Relaxed structures: LaSO

Films of LaSO with (110) faces were cut to different thicknesses. Each has the bulk's composition, and bare surfaces. The in-plane lattice was held at the bulk's, and all atoms relaxed.

The (110) surface of LaSO (Cmce), 5.4 Å film, relaxed in r2SCAN (VASP):
12
Lattice="5.9393 0 0 0 7.2617 0 0 0 17.3987" pbc="T T F"
S 3.878 6.309 6.446
La 5.879 4.064 6.795
O 4.493 2.596 7.446
O 1.295 2.504 7.49
S 2.368 5.816 7.825
La 5.845 0.786 8.302
La 2.875 2.857 9.096
S 5.338 5.088 9.574
O 4.265 1.138 9.908
O 1.523 1.046 9.952
La 2.909 6.84 10.604
S 0.908 4.596 10.953

The (110) surface of LaSO (Cmce), 8.0 Å film, relaxed in r2SCAN (VASP):
18
Lattice="5.9393 0 0 0 7.2617 0 0 0 20.0779" pbc="T T F"
S 3.861 6.249 6.428
La 0.005 4.061 6.742
O 4.559 2.568 7.422
O 1.355 2.511 7.495
S 2.32 5.865 7.817
La 5.905 0.789 8.225
La 2.97 2.892 9.109
S 5.205 5.182 9.376
O 4.462 1.243 10.004
O 1.478 1.194 10.074
S 0.734 4.516 10.702
La 2.97 6.806 10.969
La 0.035 1.648 11.853
S 3.619 3.833 12.261
O 4.585 7.188 12.583
O 1.38 7.13 12.655
La 5.935 5.637 13.336
S 2.079 3.449 13.65

The (110) surface of LaSO (Cmce), 10.7 Å film, relaxed in r2SCAN (VASP):
24
Lattice="5.9393 0 0 0 7.2617 0 0 0 22.7571" pbc="T T F"
S 3.859 6.262 6.398
La 5.924 4.061 6.727
O 4.538 2.572 7.416
O 1.333 2.507 7.477
S 2.314 5.873 7.781
La 5.881 0.789 8.213
La 2.94 2.903 9.09
S 5.224 5.195 9.358
O 4.423 1.226 9.998
O 1.443 1.188 10.067
S 0.757 4.559 10.697
La 2.938 6.812 10.889
La 5.908 1.68 11.868
S 3.727 3.933 12.06
O 4.413 0.043 12.69
O 1.453 0.004 12.76
S 2.254 3.297 13.399
La 5.909 5.589 13.667
La 2.912 0.441 14.545
S 5.284 2.619 14.976
O 1.569 5.92 15.341
O 4.303 5.984 15.281
La 2.954 4.431 16.03
S 0.889 2.23 16.359
